Tetragonal Sn2SiGeO8 from first principles

This crystal was built from HfSiO4 (I41/amd) by replacing 50% of the Si by Ge in an ordered pattern, then replacing Hf by Sn.

Method
HSE06: hybrid DFT (our DFT code), gave the structure
r2SCAN: meta-GGA DFT (our DFT code), relaxed for itself
SevenNet-0: machine-learned potential, relaxed for itself

Computing times, on virtual CPUs of a shared AMD EPYC server
Method | k-points | One run
HSE06 (our DFT code) | 6×6×6 | 75 s on 4 CPUs
r2SCAN (our DFT code) | 6×6×6 | 53 s on 1 CPU
r2SCAN+D3(BJ)-ATM (our DFT code) | 6×6×6 | 28 s on 1 CPU
r2SCAN-L (VASP) | 6×6×6 | not given
HISS (our DFT code) | 3×3×3 | 45 s on 1 CPU
HSE06+BSE (VASP) | 5×5×5 | not given
SevenNet-0 | n/a | under 1 s on 1 CPU
One run is the wall time to compute the 12-atom cell from scratch, at fixed geometry with those k-points, plus any analysis of its bands, orbitals and charges, which differs between methods. Semilocal runs correct the energies, forces and stresses of HISS (our DFT code) for a coarse k-mesh, and a single run's time leaves them out. The time of a method with +BSE in its name includes its semilocal bands and screening, but not the run whose gap it borrows.

Structure
The crystal is tetragonal (I-4m2). Its primitive cell in POSCAR format:
Sn2SiGeO8
1.0
-3.2534 3.2534 3.0996
3.2534 -3.2534 3.0996
3.2534 3.2534 -3.0996
O Ge Si Sn
8 1 1 2
Direct
0.1135 0.304 0.8094
0.613 0.9276 0.6854
0.0724 0.7578 0.6854
0.696 0.5054 0.8094
0.4946 0.304 0.1906
0.2422 0.9276 0.3146
0.0724 0.387 0.3146
0.696 0.8865 0.1906
0.5 0.5 0
0.25 0.75 0.5
0.75 0.25 0.5
0 0 0

Si has 4 O at 1.63 Å; Sn has 8 O at 2.04 to 2.33 Å; Ge has 4 O at 1.74 Å.

Properties
Property | HSE06 | r2SCAN | SevenNet-0
Band gap (eV) | 3.67 | 2.52 | n/a
Formation energy (eV/atom) | −1.828 | −1.990 | −1.836
Volume per atom (Å³) | 10.94 | 10.99 | 11.51
Bulk modulus (GPa) | n/a | n/a | 184
Harmonic-mean electron mass (m_e) | n/a | 0.250 | n/a

In HSE06 the gap is direct. The hybrid HISS in our DFT code disagrees on the band gap, giving 5.17 eV. rVV10 in the program VASP disagrees on the band gap, giving 1.12 eV. Excitons were added by the Bethe-Salpeter equation (HSE06+BSE, in VASP), on r2SCAN bands moved rigidly to the gap of HSE06. The equation's k-mesh and limited bands can put its refractive index 5% off, or 10% near the absorption edge. HSE06's gap is often 1 to 3 eV too narrow in a wide-gap crystal, and about 1 eV in a thin film, which puts the excitons too low by as much, and an index up to 15% too high. In HSE06+BSE, the mean refractive index at 589 nm is 2.00.

Stability
At 0 K, HSE06 finds no imaginary vibration at the zone centre.